Relaxed structures: InGa3Al2N6

Shear strain was applied to InGa3Al2N6 between [100] and [010]. The strain is the decrease of the right angle between them, in hundredths of a radian. Indices refer to the conventional cell of the ordered crystal (Cm). Only the atoms relaxed in the strained cells.

InGa3Al2N6 (Cm), relaxed in PBE (VASP):
{"group": "Cm", "cell": {"a": 16.894, "b": 3.236, "c": 5.282, "beta": 90.05}, "sites": [["Al", "2a", 0.1096, 0, 0.5015], ["Al", "2a", 0.2791, 0.5, 0.4977], ["Ga", "2a", 0.0527, 0.5, 0.002], ["Ga", "2a", 0.3918, 0.5, 0.0017], ["Ga", "2a", 0.4446, 0, 0.502], ["In", "2a", 0.2213, 0, 0.999], ["N", "2a", 0.0583, 0.5, 0.6229], ["N", "2a", 0.1023, 0, 0.1407], ["N", "2a", 0.2215, 0, 0.587], ["N", "2a", 0.2873, 0.5, 0.1448], ["N", "2a", 0.3867, 0.5, 0.6252], ["N", "2a", 0.4447, 0, 0.1255]]}

InGa3Al2N6 (Cm), +1.12% shear strain between [100] and [010], relaxed in PBE (VASP):
12
Lattice="0.0181 3.236 0 -0.0048 0 5.2816 8.438 -1.5707 0" pbc="T T T"
Ga 0.9 1.621 0.011
Ga 6.627 1.658 0.009
N 1.728 -0.001 0.743
N 7.512 0.036 0.663
N 4.862 1.642 0.765
Al 1.85 0.008 2.649
Al 4.723 1.645 2.629
Ga 7.508 0.04 2.652
N 3.74 0.028 3.1
N 0.99 1.626 3.29
N 6.539 1.66 3.302
In 3.735 0.029 5.276

InGa3Al2N6 (Cm), +2.25% shear strain between [100] and [010], relaxed in PBE (VASP):
12
Lattice="0.0364 3.236 0 -0.0048 -0.0001 5.2816 8.4289 -1.523 0" pbc="T T T"
Ga 0.909 1.623 0.011
Ga 6.636 1.698 0.009
N 1.729 -0.003 0.743
N 7.512 0.073 0.663
N 4.871 1.665 0.765
Al 1.85 0.015 2.649
Al 4.732 1.673 2.629
Ga 7.508 0.081 2.652
N 3.739 0.057 3.1
N 0.999 1.635 3.29
N 6.548 1.702 3.302
In 3.735 0.058 5.276

InGa3Al2N6 (Cm), +3.38% shear strain between [100] and [010], relaxed in PBE (VASP):
12
Lattice="0.0547 3.236 0 -0.0048 -0.0001 5.2816 8.4197 -1.4752 0" pbc="T T T"
Ga 0.918 1.626 0.011
Ga 6.646 1.737 0.009
N 1.729 -0.005 0.743
N 7.512 0.109 0.663
N 4.88 1.69 0.765
Al 1.85 0.023 2.649
Al 4.741 1.7 2.629
Ga 7.508 0.122 2.651
N 3.739 0.086 3.1
N 1.008 1.643 3.29
N 6.557 1.745 3.302
In 3.735 0.088 5.276
